Relaxed structures: B2AlN3

In B2AlN3, every N atom was replaced by P, As or Sb. Each began in the structure of B2AlN3, and the atoms and the lattice relaxed within its symmetry.

B2AlP3 (P3m1), relaxed in PBEsol (Quantum ESPRESSO):
{"group": "P3m1", "cell": {"a": 3.362, "c": 17.342}, "sites": [["Al", "1a", 0, 0, 0.1785], ["Al", "1c", "2/3", "1/3", 0.9817], ["B", "1a", 0, 0, 0.5064], ["B", "1a", 0, 0, 0.8088], ["B", "1c", "2/3", "1/3", 0.3558], ["B", "1c", "2/3", "1/3", 0.6575], ["P", "1a", 0, 0, 0.0454], ["P", "1a", 0, 0, 0.3918], ["P", "1a", 0, 0, 0.694], ["P", "1c", "2/3", "1/3", 0.2424], ["P", "1c", "2/3", "1/3", 0.543], ["P", "1c", "2/3", "1/3", 0.8449]]}

B2AlAs3 (P3m1), relaxed in PBEsol (Quantum ESPRESSO):
{"group": "P3m1", "cell": {"a": 3.538, "c": 18.087}, "sites": [["Al", "1a", 0, 0, 0.178], ["Al", "1c", "2/3", "1/3", 0.984], ["As", "1a", 0, 0, 0.0453], ["As", "1a", 0, 0, 0.39], ["As", "1a", 0, 0, 0.695], ["As", "1c", "2/3", "1/3", 0.239], ["As", "1c", "2/3", "1/3", 0.5426], ["As", "1c", "2/3", "1/3", 0.8477], ["B", "1a", 0, 0, 0.5057], ["B", "1a", 0, 0, 0.8108], ["B", "1c", "2/3", "1/3", 0.3535], ["B", "1c", "2/3", "1/3", 0.6582]]}

B2AlSb3 (P3m1), relaxed in PBEsol (Quantum ESPRESSO):
{"group": "P3m1", "cell": {"a": 3.855, "c": 19.706}, "sites": [["Al", "1a", 0, 0, 0.1769], ["Al", "1c", "2/3", "1/3", 0.9826], ["B", "1a", 0, 0, 0.5066], ["B", "1a", 0, 0, 0.8111], ["B", "1c", "2/3", "1/3", 0.3546], ["B", "1c", "2/3", "1/3", 0.6588], ["Sb", "1a", 0, 0, 0.0448], ["Sb", "1a", 0, 0, 0.3907], ["Sb", "1a", 0, 0, 0.6948], ["Sb", "1c", "2/3", "1/3", 0.239], ["Sb", "1c", "2/3", "1/3", 0.5428], ["Sb", "1c", "2/3", "1/3", 0.8474]]}
